Relaxed structures: HfNb2Mo3N6

In HfNb2Mo3N6, every Hf atom was replaced by Ti or Zr. Each began in the structure of HfNb2Mo3N6, and the atoms and the lattice relaxed within its symmetry.

TiNb2Mo3N6 (P3m1), unstable to distortion according to a learned potential, relaxed in PBEsol (VASP):
{"group": "P3m1", "cell": {"a": 2.86, "c": 16.953}, "sites": [["Mo", "1a", 0, 0, 0], ["Mo", "1a", 0, 0, 0.4966], ["Mo", "1a", 0, 0, 0.8346], ["N", "1b", "1/3", "2/3", 0.2549], ["N", "1b", "1/3", "2/3", 0.5797], ["N", "1b", "1/3", "2/3", 0.9173], ["N", "1c", "2/3", "1/3", 0.0822], ["N", "1c", "2/3", "1/3", 0.413], ["N", "1c", "2/3", "1/3", 0.7517], ["Nb", "1a", 0, 0, 0.1698], ["Nb", "1a", 0, 0, 0.6655], ["Ti", "1a", 0, 0, 0.3346]]}

ZrNb2Mo3N6 (P3m1), unstable to distortion according to a learned potential, relaxed in PBEsol (VASP):
{"group": "P3m1", "cell": {"a": 2.891, "c": 17.259}, "sites": [["Mo", "1a", 0, 0, 0.5037], ["Mo", "1a", 0, 0, 0.8347], ["Mo", "1a", 0, 0, 0.9961], ["N", "1b", "1/3", "2/3", 0.243], ["N", "1b", "1/3", "2/3", 0.5864], ["N", "1b", "1/3", "2/3", 0.9152], ["N", "1c", "2/3", "1/3", 0.0764], ["N", "1c", "2/3", "1/3", 0.4256], ["N", "1c", "2/3", "1/3", 0.7534], ["Nb", "1a", 0, 0, 0.1622], ["Nb", "1a", 0, 0, 0.6692], ["Zr", "1a", 0, 0, 0.3341]]}
